Relaxed structures: BaPdAs

Films of BaPdAs with (11-20) faces were cut to different thicknesses. Each has the bulk's composition, and bare surfaces. The in-plane lattice was held at the bulk's, and all atoms relaxed.

BaPdAs (P-6m2), relaxed in PBEsol+SOC (our DFT code):
{"group": "P-6m2", "cell": {"a": 4.31, "c": 4.711}, "sites": [["As", "1f", "2/3", "1/3", 0.5], ["Ba", "1a", 0, 0, 0], ["Pd", "1d", "1/3", "2/3", 0.5]]}

BaPdAs (P-6m2), relaxed in r2SCAN+SOC (our DFT code):
{"group": "P-6m2", "cell": {"a": 4.357, "c": 4.783}, "sites": [["As", "1f", "2/3", "1/3", 0.5], ["Ba", "1a", 0, 0, 0], ["Pd", "1d", "1/3", "2/3", 0.5]]}

BaPdAs (P-6m2), relaxed in rev-vdW-DF2 (CP2K):
{"group": "P-6m2", "cell": {"a": 4.409, "c": 4.761}, "sites": [["As", "1f", "2/3", "1/3", 0.5], ["Ba", "1a", 0, 0, 0], ["Pd", "1d", "1/3", "2/3", 0.5]]}

The (11-20) surface of BaPdAs (P-6m2), 4.3 Å film, relaxed in r2SCAN (our DFT code):
6
Lattice="4.7856 0 0 0 7.5454 0 0 0 15.1548" pbc="T T F"
As 2.393 6.555 6.206
Ba 0 3.571 6.444
Pd 2.393 1.192 7.178
Pd 2.393 4.965 7.976
Ba 0 7.344 8.71
As 2.393 2.782 8.949

The (11-20) surface of BaPdAs (P-6m2), 4.3 Å film, relaxed in PBEsol (VASP):
6
Lattice="4.7133 0 0 0 7.4681 0 0 0 15.1548" pbc="T T F"
As 2.357 6.537 6.17
Ba 0 3.464 6.481
Pd 2.357 1.201 7.231
Pd 2.357 4.935 7.924
Ba 0 7.198 8.674
As 2.357 2.803 8.985

The (11-20) surface of BaPdAs (P-6m2), 4.3 Å film, relaxed in PBEsol+SOC (our DFT code):
6
Lattice="4.7107 0 0 0 7.4654 0 0 0 15.1548" pbc="T T F"
As 2.355 6.53 6.172
Ba 0 3.468 6.482
Pd 2.355 1.2 7.224
Pd 2.355 4.933 7.93
Ba 0 7.201 8.672
As 2.355 2.797 8.983

The (11-20) surface of BaPdAs (P-6m2), 4.3 Å film, relaxed in r2SCAN+SOC (our DFT code):
6
Lattice="4.7834 0 0 0 7.546 0 0 0 15.1548" pbc="T T F"
As 2.392 6.55 6.208
Ba 0 3.577 6.446
Pd 2.392 1.192 7.171
Pd 2.392 4.965 7.984
Ba 0 7.35 8.709
As 2.392 2.777 8.947

The (11-20) surface of BaPdAs (P-6m2), 4.3 Å film, relaxed in rev-vdW-DF2 (CP2K):
6
Lattice="4.7609 0 0 0 7.6367 0 0 0 15.1548" pbc="T T F"
As 2.38 6.624 6.181
Ba 0 3.607 6.423
Pd 2.38 1.224 7.139
Pd 2.38 5.043 8.016
Ba 0 7.425 8.732
As 2.38 2.805 8.974

The (11-20) surface of BaPdAs (P-6m2), 6.5 Å film, relaxed in r2SCAN (our DFT code):
9
Lattice="4.7856 0 0 0 7.5454 0 0 0 17.3096" pbc="T T F"
Ba 0 3.777 6.42
As 2.393 6.254 6.527
Pd 2.393 1.15 6.762
Ba 0 0.025 8.655
As 2.393 2.675 8.655
Pd 2.393 5.12 8.655
Pd 2.393 1.15 10.547
As 2.393 6.254 10.783
Ba 0 3.777 10.89

The (11-20) surface of BaPdAs (P-6m2), 6.5 Å film, relaxed in PBEsol (VASP):
9
Lattice="4.7133 0 0 0 7.4681 0 0 0 17.3096" pbc="T T F"
Ba 0 3.708 6.432
As 2.357 6.194 6.517
Pd 2.357 1.145 6.777
Ba 0 0.024 8.655
As 2.357 2.665 8.655
Pd 2.357 5.09 8.655
Pd 2.357 1.145 10.533
As 2.357 6.194 10.793
Ba 0 3.708 10.878

The (11-20) surface of BaPdAs (P-6m2), 6.5 Å film, relaxed in PBEsol+SOC (our DFT code):
9
Lattice="4.7107 0 0 0 7.4654 0 0 0 17.3096" pbc="T T F"
Ba 0 3.709 6.432
As 2.355 6.19 6.515
Pd 2.355 1.143 6.779
Ba 0 0.023 8.655
As 2.355 2.664 8.655
Pd 2.355 5.088 8.655
Pd 2.355 1.143 10.531
As 2.355 6.19 10.795
Ba 0 3.709 10.877

The (11-20) surface of BaPdAs (P-6m2), 6.5 Å film, relaxed in r2SCAN+SOC (our DFT code):
9
Lattice="4.7834 0 0 0 7.546 0 0 0 17.3096" pbc="T T F"
Ba 0 3.779 6.416
As 2.392 6.253 6.522
Pd 2.392 1.15 6.765
Ba 0 0.023 8.655
As 2.392 2.676 8.655
Pd 2.392 5.121 8.655
Pd 2.392 1.15 10.545
As 2.392 6.253 10.788
Ba 0 3.779 10.894

The (11-20) surface of BaPdAs (P-6m2), 6.5 Å film, relaxed in rev-vdW-DF2 (CP2K):
9
Lattice="4.7609 0 0 0 7.6367 0 0 0 17.3096" pbc="T T F"
Ba 0 3.796 6.379
As 2.38 6.33 6.465
Pd 2.38 1.177 6.728
Ba 0 0.012 8.655
As 2.38 2.723 8.655
Pd 2.38 5.206 8.655
Pd 2.38 1.177 10.582
As 2.38 6.33 10.845
Ba 0 3.796 10.93

The (11-20) surface of BaPdAs (P-6m2), 8.6 Å film, relaxed in r2SCAN (our DFT code):
12
Lattice="4.7856 0 0 0 7.5454 0 0 0 19.4644" pbc="T T F"
As 2.393 6.258 6.449
Ba 0 3.788 6.453
Pd 2.393 1.148 6.739
Ba 0 0.025 8.575
Pd 2.393 5.07 8.569
As 2.393 2.574 8.722
As 2.393 6.346 10.742
Pd 2.393 1.297 10.895
Ba 0 3.798 10.889
Pd 2.393 4.921 12.726
Ba 0 0.016 13.011
As 2.393 2.486 13.016

The (11-20) surface of BaPdAs (P-6m2), 8.6 Å film, relaxed in PBEsol (VASP):
12
Lattice="4.7133 0 0 0 7.4681 0 0 0 19.4644" pbc="T T F"
Ba 0 3.726 6.494
As 2.357 6.2 6.463
Pd 2.357 1.146 6.761
Ba 0 0.026 8.586
Pd 2.357 5.021 8.576
As 2.357 2.551 8.737
As 2.357 6.285 10.727
Pd 2.357 1.287 10.889
Ba 0 3.76 10.878
Pd 2.357 4.88 12.703
As 2.357 2.466 13.001
Ba 0 7.461 12.97

The (11-20) surface of BaPdAs (P-6m2), 8.6 Å film, relaxed in PBEsol+SOC (our DFT code):
12
Lattice="4.7107 0 0 0 7.4654 0 0 0 19.4644" pbc="T T F"
Ba 0 3.722 6.494
As 2.355 6.196 6.462
Pd 2.355 1.141 6.767
Ba 0 0.027 8.588
Pd 2.355 5.023 8.577
As 2.355 2.553 8.735
As 2.355 6.286 10.729
Pd 2.355 1.291 10.888
Ba 0 3.759 10.876
Pd 2.355 4.874 12.697
As 2.355 2.463 13.003
Ba 0 7.455 12.97

The (11-20) surface of BaPdAs (P-6m2), 8.6 Å film, relaxed in r2SCAN+SOC (our DFT code):
12
Lattice="4.7834 0 0 0 7.546 0 0 0 19.4644" pbc="T T F"
As 2.392 6.258 6.448
Ba 0 3.787 6.45
Pd 2.392 1.148 6.741
Ba 0 0.024 8.574
Pd 2.392 5.072 8.572
As 2.392 2.576 8.72
As 2.392 6.349 10.745
Pd 2.392 1.299 10.893
Ba 0 3.797 10.89
Pd 2.392 4.921 12.723
Ba 0 0.014 13.014
As 2.392 2.485 13.016

The (11-20) surface of BaPdAs (P-6m2), 8.6 Å film, relaxed in rev-vdW-DF2 (CP2K):
12
Lattice="4.7609 0 0 0 7.6367 0 0 0 19.4644" pbc="T T F"
Ba 0 3.812 6.408
As 2.38 6.338 6.39
Pd 2.38 1.176 6.688
Ba 0 0.019 8.576
Pd 2.38 5.137 8.552
As 2.38 2.609 8.705
As 2.38 6.428 10.76
Pd 2.38 1.319 10.913
Ba 0 3.837 10.889
Pd 2.38 4.995 12.776
As 2.38 2.52 13.074
Ba 0 7.631 13.057

The (11-20) surface of BaPdAs (P-6m2), 10.8 Å film, relaxed in r2SCAN (our DFT code):
15
Lattice="4.7856 0 0 0 7.5454 0 0 0 21.6192" pbc="T T F"
Ba 0 3.78 6.401
As 2.393 6.264 6.443
Pd 2.393 1.138 6.755
Ba 0 0.008 8.613
Pd 2.393 5.064 8.56
As 2.393 2.596 8.69
Pd 2.393 1.267 10.81
Ba 0 3.812 10.81
As 2.393 6.267 10.81
As 2.393 2.596 12.929
Ba 0 0.008 13.006
Pd 2.393 5.064 13.059
Pd 2.393 1.138 14.864
Ba 0 3.78 15.218
As 2.393 6.264 15.176

The (11-20) surface of BaPdAs (P-6m2), 10.8 Å film, relaxed in PBEsol (VASP):
15
Lattice="4.7133 0 0 0 7.4681 0 0 0 21.6192" pbc="T T F"
Ba 0 3.716 6.461
As 2.357 6.213 6.467
Pd 2.357 1.147 6.784
Ba 0 0.01 8.637
Pd 2.357 5.017 8.568
As 2.357 2.571 8.727
Pd 2.357 1.235 10.81
Ba 0 3.769 10.81
As 2.357 6.188 10.81
As 2.357 2.571 12.892
Ba 0 0.01 12.982
Pd 2.357 5.017 13.051
Pd 2.357 1.147 14.835
Ba 0 3.716 15.158
As 2.357 6.213 15.152

The (11-20) surface of BaPdAs (P-6m2), 10.8 Å film, relaxed in PBEsol+SOC (our DFT code):
15
Lattice="4.7107 0 0 0 7.4654 0 0 0 21.6192" pbc="T T F"
Ba 0 3.716 6.465
As 2.355 6.211 6.468
Pd 2.355 1.145 6.788
Ba 0 0.01 8.638
Pd 2.355 5.016 8.57
As 2.355 2.571 8.728
Pd 2.355 1.235 10.81
Ba 0 3.768 10.81
As 2.355 6.187 10.81
As 2.355 2.571 12.892
Ba 0 0.01 12.981
Pd 2.355 5.016 13.049
Pd 2.355 1.145 14.832
Ba 0 3.716 15.155
As 2.355 6.211 15.151

The (11-20) surface of BaPdAs (P-6m2), 10.8 Å film, relaxed in r2SCAN+SOC (our DFT code):
15
Lattice="4.7834 0 0 0 7.546 0 0 0 21.6192" pbc="T T F"
Ba 0 3.779 6.402
As 2.392 6.263 6.443
Pd 2.392 1.138 6.757
Ba 0 0.009 8.613
Pd 2.392 5.066 8.561
As 2.392 2.598 8.69
Pd 2.392 1.264 10.81
Ba 0 3.81 10.81
As 2.392 6.267 10.81
As 2.392 2.598 12.93
Ba 0 0.009 13.006
Pd 2.392 5.066 13.058
Pd 2.392 1.138 14.862
Ba 0 3.779 15.217
As 2.392 6.263 15.176

The (11-20) surface of BaPdAs (P-6m2), 10.8 Å film, relaxed in rev-vdW-DF2 (CP2K):
15
Lattice="4.7609 0 0 0 7.6367 0 0 0 21.6192" pbc="T T F"
Ba 0 3.799 6.36
As 2.38 6.358 6.364
Pd 2.38 1.185 6.688
Pd 2.38 5.134 8.506
Ba 0 0.004 8.595
As 2.38 2.631 8.681
Pd 2.38 1.25 10.81
Ba 0 3.85 10.81
As 2.38 6.316 10.81
As 2.38 2.631 12.938
Ba 0 0.004 13.024
Pd 2.38 5.134 13.113
Pd 2.38 1.185 14.931
Ba 0 3.799 15.259
As 2.38 6.358 15.255
